Relaxed structures: NbB2

Hydrostatic pressure was applied to NbB2. The atoms and the lattice relaxed at each pressure.

NbB2 (P6/mmm), relaxed in AM05 (ABINIT):
{"group": "P6/mmm", "cell": {"a": 3.096, "c": 3.275}, "sites": [["B", "2d", "1/3", "2/3", 0.5], ["Nb", "1a", 0, 0, 0]]}

NbB2 (P6/mmm), relaxed in rSCAN (VASP):
{"group": "P6/mmm", "cell": {"a": 3.098, "c": 3.321}, "sites": [["B", "2d", "1/3", "2/3", 0.5], ["Nb", "1a", 0, 0, 0]]}

NbB2 (P6/mmm), at 2.5 GPa, relaxed in PBE (VASP):
{"group": "P6/mmm", "cell": {"a": 3.101, "c": 3.312}, "sites": [["B", "2d", "1/3", "2/3", 0.5], ["Nb", "1a", 0, 0, 0]]}

NbB2 (P6/mmm), at 2.5 GPa, relaxed in rSCAN (VASP):
{"group": "P6/mmm", "cell": {"a": 3.091, "c": 3.31}, "sites": [["B", "2d", "1/3", "2/3", 0.5], ["Nb", "1a", 0, 0, 0]]}

NbB2 (P6/mmm), at 5 GPa, relaxed in PBE (VASP):
{"group": "P6/mmm", "cell": {"a": 3.093, "c": 3.301}, "sites": [["B", "2d", "1/3", "2/3", 0.5], ["Nb", "1a", 0, 0, 0]]}

NbB2 (P6/mmm), at 5 GPa, relaxed in rSCAN (VASP):
{"group": "P6/mmm", "cell": {"a": 3.083, "c": 3.3}, "sites": [["B", "2d", "1/3", "2/3", 0.5], ["Nb", "1a", 0, 0, 0]]}

NbB2 (P6/mmm), at 10 GPa, relaxed in PBE (VASP):
{"group": "P6/mmm", "cell": {"a": 3.078, "c": 3.28}, "sites": [["B", "2d", "1/3", "2/3", 0.5], ["Nb", "1a", 0, 0, 0]]}

NbB2 (P6/mmm), at 10 GPa, relaxed in AM05 (ABINIT):
{"group": "P6/mmm", "cell": {"a": 3.067, "c": 3.236}, "sites": [["B", "2d", "1/3", "2/3", 0.5], ["Nb", "1a", 0, 0, 0]]}

NbB2 (P6/mmm), at 10 GPa, relaxed in rSCAN (VASP):
{"group": "P6/mmm", "cell": {"a": 3.069, "c": 3.28}, "sites": [["B", "2d", "1/3", "2/3", 0.5], ["Nb", "1a", 0, 0, 0]]}
